Relaxed structures: TiTaC2

In TiTaC2, one Ti atom in 7 was replaced by V, Mn or Zr. All runs used one cell of 28 atoms, in which the atoms and the lattice relaxed.

V substituting for Ti in TiTaC2 (R-3m), 1 in 7, relaxed in PBEsol (VASP):
{"group": "R-3", "cell": {"a": 8.175, "c": 15.07}, "sites": [["C", "6c", 0, 0, 0.2514], ["C", "18f", 0.0464, 0.811, 0.919], ["C", "18f", 0.0475, 0.8092, 0.4149], ["Ta", "3b", 0, 0, 0.5], ["Ta", "18f", 0.0466, 0.8087, 0.1666], ["Ti", "18f", 0.048, 0.809, 0.6667], ["V", "3a", 0, 0, 0]]}

Mn substituting for Ti in TiTaC2 (R-3m), 1 in 7, spin-polarized, relaxed in PBEsol (VASP):
{"group": "R-3", "cell": {"a": 8.175, "c": 15.039}, "sites": [["C", "6c", 0, 0, 0.2516], ["C", "18f", 0.0456, 0.8116, 0.9193], ["C", "18f", 0.0477, 0.8091, 0.415], ["Mn", "3a", 0, 0, 0], ["Ta", "3b", 0, 0, 0.5], ["Ta", "18f", 0.0483, 0.811, 0.1661], ["Ti", "18f", 0.0481, 0.8097, 0.6671]]}

Zr substituting for Ti in TiTaC2 (R-3m), 1 in 7, relaxed in PBEsol (VASP):
{"group": "R-3", "cell": {"a": 8.241, "c": 15.236}, "sites": [["C", "6c", 0, 0, 0.2485], ["C", "18f", 0.0471, 0.2374, 0.9153], ["C", "18f", 0.0498, 0.245, 0.4161], ["Ta", "3a", 0, 0, 0], ["Ta", "18f", 0.0491, 0.2393, 0.6672], ["Ti", "18f", 0.0459, 0.2356, 0.1666], ["Zr", "3b", 0, 0, 0.5]]}
